Computed properties of Ca2MnS3 (C2/m)

This crystal was built from Ca2MgS3 (P-3m1) by replacing Mg by Mn.

PBEsol: plane-wave DFT (Quantum ESPRESSO), gave the structure
HSE06: hybrid DFT (Quantum ESPRESSO), at the PBEsol geometry
PET-OMat-S: machine-learned potential, relaxed for itself

Computing times, on virtual CPUs of a shared Intel Xeon server
Method | k-points | One run
PBEsol (Quantum ESPRESSO) | 7×4×3 | 5 min on 8 CPUs
r2SCAN (VASP) | 7×4×3 | not given
TASK (VASP) | 7×4×3 | not given
HSE06 (Quantum ESPRESSO) | 4×2×2 | 19 min on 16 CPUs
PET-OMat-S | n/a | under 1 s on 1 CPU
PBEsol+DMFT (w2dynamics) | 10×10×4 | not given
One run is the wall time to compute the 12-atom cell from scratch, at fixed geometry with those k-points, plus any analysis of its bands, orbitals and charges, which differs between methods. DMFT's k-points and times are for primitive cells, which can have fewer atoms, and one run covers its bands and all the iterations of its loop.

The relaxed crystal lies within 0.1 Å of the higher symmetry P-3m1. In a test of crystals so near a higher symmetry, about one in twenty had stopped over 1 meV per atom short of its minimum. The formation energy's elemental references include antiferromagnetic fcc Mn and the S8 molecule. Bulk Ca2MnS3 was computed with one antiparallel order, which can lower its symmetry. At its relaxed geometry under PBEsol, the parallel order ends about 35 meV per magnetic atom higher, and no other order was tried.

The crystal is monoclinic (C2/m). Its 12-atom cell in fractional coordinates:
a, b, c = 3.856, 6.709, 9.358 Å; α, β, γ = 90.15°, 90°, 90°
Mn 0 0 0
Mn 0.5 0.5 0
S 0 0 0.5
S 0 0.3355 0.8559
S 0.5 0.1645 0.1441
S 0.5 0.5 0.5
S 0.5 0.8355 0.8559
S 0 0.6645 0.1441
Ca 0 0.3324 0.3225
Ca 0.5 0.1676 0.6775
Ca 0.5 0.8324 0.3225
Ca 0 0.6676 0.6775

Property | Method and value
Band gap (eV) | PBEsol gives 0.92, HSE06 gives 2.78
Formation energy (eV/atom) | PBEsol gives −1.612, PET-OMat-S gives −1.585
Volume per atom (Å³) | PBEsol gives 20.17, PET-OMat-S gives 21.22
Bulk modulus (GPa) | PET-OMat-S gives 65
Harmonic-mean electron mass (m_e) | PBEsol gives 0.612

In PBEsol the gap is indirect; the valence edge is mainly S p and Mn d. Dynamical mean-field theory (PBEsol+DMFT in w2dynamics; U = 6 eV and J = 0.76 eV on Mn d; a static U of 3 eV on S p) describes the paramagnet at 600 K. Such results depend on U and J, and a gap is typically 0.6 eV off. The paramagnet is an insulator, whose states are 55% Mn d just below the gap and 4% just above. It has a gap of about 2.2 eV and unscreened d moments of up to 4.8 μB.

At 0 K, PET-OMat-S finds no imaginary vibration in a supercell of 48 atoms.